Orthorhombic CoNiCu2 from first principles

The starting structure is that of NiPt (P4/mmm), with Pt replaced by Cu and half of the Ni replaced by Co in one ordered arrangement.

Structure relaxed by PBEsol in the program VASP. Also run on that structure: r2SCAN (VASP). Relaxed separately: the machine-learned potential MACE-MPA-0.

Computing times, on virtual CPUs of a shared AMD EPYC server
Method | k-points | One run
PBEsol (VASP) | 15×10×7 | 3.8 min on 2 CPUs
r2SCAN (VASP) | 15×10×7 | 6.9 min on 6 CPUs
MACE-MPA-0 | n/a | under 1 s on 1 CPU
One run is the wall time to compute the 4-atom cell from scratch, at fixed geometry with those k-points, plus any analysis of its bands, orbitals and charges, which differs between methods.

The density of states is a broadened average over interpolated bands, and can be 20% or more from the value at the Fermi level itself. Bulk CoNiCu2 was computed with parallel spins. At its relaxed geometry under PBEsol, the lower of two antiparallel starts ends about 20 meV per magnetic atom higher, and no other order was tried.

The crystal is orthorhombic (Pmmm). Its primitive cell in JSON:
{"lattice_angstrom": [[2.4514, 0.0, 0.0], [0.0, 3.5986, 0.0], [0.0, 0.0, 4.9272]], "species": ["Co", "Ni", "Cu", "Cu"], "fractional": [[0.5, 0.5, 0.5], [0.5, 0.5, 0.0], [0.0, 0.0, 0.7506], [0.0, 0.0, 0.2494]]}

Formation energy (eV/atom): PBEsol gives 0.131, MACE-MPA-0 gives 0.124
Spin moment per atom (μB): PBEsol gives 0.51, r2SCAN gives 0.61
Volume per atom (Å³): PBEsol gives 10.87, MACE-MPA-0 gives 11.48
Bulk modulus (GPa): PBEsol gives 195, MACE-MPA-0 gives 157
Density of states at E_F (states/eV per atom): PBEsol gives 1.20, r2SCAN gives 0.83
Shear modulus (GPa): PBEsol gives 71, MACE-MPA-0 gives 68

It has no band gap in PBEsol, and the states at the Fermi level are mainly Co d and Ni d.

At 0 K, PBEsol finds no imaginary vibration at the zone centre. In PBEsol it is unstable against its elements.